Crystal record: Sr2MnNbO6 (I4/mmm)

The starting structure is Materials Project mp-1078887.

VASP relaxed the atoms and the lattice in PBE+U, with PBE PAW potentials (O, Mn_pv, Sr_sv, Nb_pv), a 520 eV cutoff, Gaussian smearing of 0.05 eV, U = 3.9 eV on Mn d and 4×4×3 k-points along the computed cell's own vectors. r2SCAN was run once at that geometry, with no U, from the same starting spins. The spins are collinear and spin–orbit coupling is left out, so no moment has an orbital part. An atom's moment is the part within a sphere round it, so the atoms' moments needn't add up to the cell's. In a test, such moments on V to Ni lay typically 0.2 to 0.4 μB from measured ordered moments. In a test, a search of spin orders like the one below ended with antiparallel spins for three in four known antiferromagnets, and with parallel ones for seven in eight ferromagnets.

Computing times, on virtual CPUs of a shared Intel Xeon server
Method | k-points | Work | Runs | Total CPU time
PBE+U (VASP) | 4×4×3 | 1 cell of 20 atoms, relaxed | 15 | 5 h
r2SCAN (VASP) | 4×4×3 | 1 cell of 20 atoms, fixed geometry | 1 | 24 min
A total includes any relaxation, mostly from another method's geometry, and further runs for band edges, spin states, other properties or references, whose cells and meshes can differ.

A machine-learned potential finds that the relaxed structure, once disturbed, distorts and gains about 33 meV per atom or more. The PBE+U formation energy is against the pure elements, each relaxed by the same method but with no U on Mn. It includes the fitted corrections of Wang et al. (2021) that the Materials Project uses: −0.687 eV for each O and −1.668 eV for each Mn. In a test on known compounds, such values lay typically 0.05 eV per atom from measured enthalpies, and over 0.18 in one case of ten. It doesn't show whether the crystal is stable against other compounds.

Property | Method and value
Net spin moment of the 20-atom cell | PBE+U gives 0.00 μB, r2SCAN gives 0.00 μB
Formation energy | PBE+U gives −2.983 eV/atom
Volume | PBE+U gives 13.04 Å³ per atom

In PBE+U the state given has antiparallel spins that cancel, and a gap at the computed k-points. Its spins started with sizes of 5 μB on Mn. The cell was doubled to hold this order. The crystal was first relaxed from a start with parallel spins, and two other patterns of signs were then tried at that geometry. The lower lay 6 meV per atom of Mn below the first state, so it was relaxed in its turn and is the one given. The first had parallel spins, with a net moment of 8.00 μB for this cell. So small a difference leaves the true order open. The relaxation kept the symmetry of the atoms and their starting spins. Any distortions of under 0.02 Å were then averaged out. The crystal started in the space group Fm-3m and ended in I4/mmm. That change may belong to this one state at 0 K, and need not be seen in a sample.

The crystal is tetragonal (I4/mmm). Its 20-atom cell in JSON:
{"lattice_angstrom": [[0.0, 4.0802, 4.0802], [0.0, -4.0802, 4.0802], [7.8337, 0.0, 0.0]], "species": ["O", "O", "O", "O", "O", "O", "O", "O", "O", "O", "O", "O", "Mn", "Mn", "Sr", "Sr", "Sr", "Sr", "Nb", "Nb"], "fractional": [[0.245, 0.245, 0.5], [0.755, 0.245, 0.5], [0.0, 0.0, 0.2429], [0.755, 0.755, 0.5], [0.245, 0.755, 0.5], [0.0, 0.0, 0.7571], [0.745, 0.745, 0.0], [0.255, 0.745, 0.0], [0.5, 0.5, 0.7429], [0.255, 0.255, 0.0], [0.745, 0.255, 0.0], [0.5, 0.5, 0.2571], [0.0, 0.0, 0.0], [0.5, 0.5, 0.5], [0.5, 0.0, 0.75], [0.5, 0.0, 0.25], [0.0, 0.5, 0.25], [0.0, 0.5, 0.75], [0.0, 0.0, 0.5], [0.5, 0.5, 0.0]]}

Spin moments in μB, in the same order of atoms:
PBE+U: −0.01 −0.01 −0.02 −0.01 −0.01 −0.02 0.01 0.01 0.02 0.01 0.01 0.02 3.78 −3.78 0.00 0.00 0.00 0.00 −0.05 0.05
r2SCAN: −0.02 −0.02 −0.01 −0.02 −0.02 −0.01 0.02 0.02 0.01 0.02 0.02 0.01 3.66 −3.67 0.00 0.00 0.00 0.00 −0.05 0.05